Relaxed structures: YSc2AlN4

Hydrostatic pressure was applied to YSc2AlN4. The atoms and the lattice relaxed at each pressure.

YSc2AlN4 (R-3m), relaxed in LDA (Quantum ESPRESSO):
{"group": "R-3m", "cell": {"a": 3.146, "c": 30.653}, "sites": [["Al", "3b", 0, 0, 0.5], ["N", "6c", 0, 0, 0.1305], ["N", "6c", 0, 0, 0.3808], ["Sc", "6c", 0, 0, 0.2442], ["Y", "3a", 0, 0, 0]]}

YSc2AlN4 (R-3m), relaxed in r2SCAN+SOC (our DFT code):
{"group": "R-3m", "cell": {"a": 3.187, "c": 31.092}, "sites": [["Al", "3b", 0, 0, 0.5], ["N", "6c", 0, 0, 0.1306], ["N", "6c", 0, 0, 0.3806], ["Sc", "6c", 0, 0, 0.2442], ["Y", "3a", 0, 0, 0]]}

YSc2AlN4 (R-3m), at 3 GPa, relaxed in HSE06 (our DFT code):
{"group": "R-3m", "cell": {"a": 3.165, "c": 30.859}, "sites": [["Al", "3b", 0, 0, 0.5], ["N", "6c", 0, 0, 0.1305], ["N", "6c", 0, 0, 0.3806], ["Sc", "6c", 0, 0, 0.2442], ["Y", "3a", 0, 0, 0]]}

YSc2AlN4 (R-3m), at 3 GPa, relaxed in PBEsol (our DFT code):
{"group": "R-3m", "cell": {"a": 3.156, "c": 30.751}, "sites": [["Al", "3b", 0, 0, 0.5], ["N", "6c", 0, 0, 0.1305], ["N", "6c", 0, 0, 0.3807], ["Sc", "6c", 0, 0, 0.2442], ["Y", "3a", 0, 0, 0]]}

YSc2AlN4 (R-3m), at 3 GPa, relaxed in r2SCAN (our DFT code):
{"group": "R-3m", "cell": {"a": 3.171, "c": 30.954}, "sites": [["Al", "3b", 0, 0, 0.5], ["N", "6c", 0, 0, 0.1307], ["N", "6c", 0, 0, 0.3807], ["Sc", "6c", 0, 0, 0.2441], ["Y", "3a", 0, 0, 0]]}

YSc2AlN4 (R-3m), at 3 GPa, relaxed in LDA (Quantum ESPRESSO):
{"group": "R-3m", "cell": {"a": 3.132, "c": 30.524}, "sites": [["Al", "3b", 0, 0, 0.5], ["N", "6c", 0, 0, 0.1305], ["N", "6c", 0, 0, 0.3809], ["Sc", "6c", 0, 0, 0.2441], ["Y", "3a", 0, 0, 0]]}

YSc2AlN4 (R-3m), at 3 GPa, relaxed in r2SCAN+SOC (our DFT code):
{"group": "R-3m", "cell": {"a": 3.171, "c": 30.953}, "sites": [["Al", "3b", 0, 0, 0.5], ["N", "6c", 0, 0, 0.1307], ["N", "6c", 0, 0, 0.3807], ["Sc", "6c", 0, 0, 0.2441], ["Y", "3a", 0, 0, 0]]}

YSc2AlN4 (R-3m), at 6 GPa, relaxed in HSE06 (our DFT code):
{"group": "R-3m", "cell": {"a": 3.151, "c": 30.73}, "sites": [["Al", "3b", 0, 0, 0.5], ["N", "6c", 0, 0, 0.1306], ["N", "6c", 0, 0, 0.3807], ["Sc", "6c", 0, 0, 0.2441], ["Y", "3a", 0, 0, 0]]}

YSc2AlN4 (R-3m), at 6 GPa, relaxed in PBEsol (our DFT code):
{"group": "R-3m", "cell": {"a": 3.142, "c": 30.619}, "sites": [["Al", "3b", 0, 0, 0.5], ["N", "6c", 0, 0, 0.1306], ["N", "6c", 0, 0, 0.3808], ["Sc", "6c", 0, 0, 0.2441], ["Y", "3a", 0, 0, 0]]}

YSc2AlN4 (R-3m), at 6 GPa, relaxed in r2SCAN (our DFT code):
{"group": "R-3m", "cell": {"a": 3.157, "c": 30.823}, "sites": [["Al", "3b", 0, 0, 0.5], ["N", "6c", 0, 0, 0.1307], ["N", "6c", 0, 0, 0.3808], ["Sc", "6c", 0, 0, 0.2441], ["Y", "3a", 0, 0, 0]]}

YSc2AlN4 (R-3m), at 6 GPa, relaxed in LDA (Quantum ESPRESSO):
{"group": "R-3m", "cell": {"a": 3.118, "c": 30.401}, "sites": [["Al", "3b", 0, 0, 0.5], ["N", "6c", 0, 0, 0.1306], ["N", "6c", 0, 0, 0.3809], ["Sc", "6c", 0, 0, 0.244], ["Y", "3a", 0, 0, 0]]}

YSc2AlN4 (R-3m), at 6 GPa, relaxed in r2SCAN+SOC (our DFT code):
{"group": "R-3m", "cell": {"a": 3.157, "c": 30.823}, "sites": [["Al", "3b", 0, 0, 0.5], ["N", "6c", 0, 0, 0.1307], ["N", "6c", 0, 0, 0.3807], ["Sc", "6c", 0, 0, 0.2441], ["Y", "3a", 0, 0, 0]]}

YSc2AlN4 (R-3m), at 9 GPa, relaxed in HSE06 (our DFT code):
{"group": "R-3m", "cell": {"a": 3.137, "c": 30.608}, "sites": [["Al", "3b", 0, 0, 0.5], ["N", "6c", 0, 0, 0.1307], ["N", "6c", 0, 0, 0.3807], ["Sc", "6c", 0, 0, 0.2441], ["Y", "3a", 0, 0, 0]]}

YSc2AlN4 (R-3m), at 9 GPa, relaxed in PBEsol (our DFT code):
{"group": "R-3m", "cell": {"a": 3.128, "c": 30.496}, "sites": [["Al", "3b", 0, 0, 0.5], ["N", "6c", 0, 0, 0.1306], ["N", "6c", 0, 0, 0.3809], ["Sc", "6c", 0, 0, 0.2441], ["Y", "3a", 0, 0, 0]]}

YSc2AlN4 (R-3m), at 9 GPa, relaxed in r2SCAN (our DFT code):
{"group": "R-3m", "cell": {"a": 3.143, "c": 30.701}, "sites": [["Al", "3b", 0, 0, 0.5], ["N", "6c", 0, 0, 0.1308], ["N", "6c", 0, 0, 0.3808], ["Sc", "6c", 0, 0, 0.244], ["Y", "3a", 0, 0, 0]]}

YSc2AlN4 (R-3m), at 9 GPa, relaxed in LDA (Quantum ESPRESSO):
{"group": "R-3m", "cell": {"a": 3.105, "c": 30.284}, "sites": [["Al", "3b", 0, 0, 0.5], ["N", "6c", 0, 0, 0.1307], ["N", "6c", 0, 0, 0.381], ["Sc", "6c", 0, 0, 0.244], ["Y", "3a", 0, 0, 0]]}

YSc2AlN4 (R-3m), at 9 GPa, relaxed in r2SCAN+SOC (our DFT code):
{"group": "R-3m", "cell": {"a": 3.143, "c": 30.7}, "sites": [["Al", "3b", 0, 0, 0.5], ["N", "6c", 0, 0, 0.1308], ["N", "6c", 0, 0, 0.3808], ["Sc", "6c", 0, 0, 0.244], ["Y", "3a", 0, 0, 0]]}
